Crystal record: Cu2Ga2SeS3 (I4/mmm)

This crystal was derived from CuGaSe2 (I-42d) by relaxing it anew from a structure of space group P4/mmm, then replacing 75% of the Se by S in an ordered pattern.

How was it computed?
We optimised the atoms and lattice with plane-wave PBEsol in GPAW, keeping the symmetry. For comparison we relaxed it with the machine-learned potential SevenNet-0 and r2SCAN (GPAW).

Computing times, on virtual CPUs of a shared server
Method | k-points | One run
PBEsol (GPAW) | 8×8×8 | 3.8 min on 4 CPUs
r2SCAN (GPAW) | 8×8×8 | 5 min on 8 CPUs
SevenNet-0 | n/a | under 1 s on 1 CPU
One run is the wall time to compute the 8-atom cell from scratch, at fixed geometry with those k-points, plus any analysis of its bands, orbitals and charges, which differs between methods.

A machine-learned potential finds that this structure, once disturbed, distorts and gains at least 29 meV per atom. The density of states is a broadened average over interpolated bands, and can be 20% or more from the value at the Fermi level itself. The formation energy's elemental references include the S8 molecule.

Where are the atoms?
data_Cu2Ga2SeS3
_symmetry_space_group_name_H-M 'I4/mmm'
_symmetry_Int_Tables_number 139
_cell_length_a 5.097
_cell_length_b 5.097
_cell_length_c 9.926
_cell_angle_alpha 90
_cell_angle_beta 90
_cell_angle_gamma 90
loop_
_atom_site_label
_atom_site_fract_x
_atom_site_fract_y
_atom_site_fract_z
Cu1 0 0 0.243
Ga1 0 0.5 0
S1 0 0 0
Se1 0 0 0.5
S2 0 0.5 0.25

What is known of its stability?
At 0 K, SevenNet-0 finds it unstable, with imaginary vibration at the zone centre (down to 140i cm⁻¹).

What does the calculation predict?
Property | Method and value
Formation energy (eV/atom) | PBEsol gives −0.334, SevenNet-0 gives −0.204
Volume per atom (Å³) | PBEsol gives 16.12, SevenNet-0 gives 17.06, r2SCAN gives 16.46
Density of states within 0.4 eV of E_F (states/eV per atom) | PBEsol gives 0.37, r2SCAN gives 0.37

It has no band gap in PBEsol, and the states at the Fermi level are mainly Cu d and S p.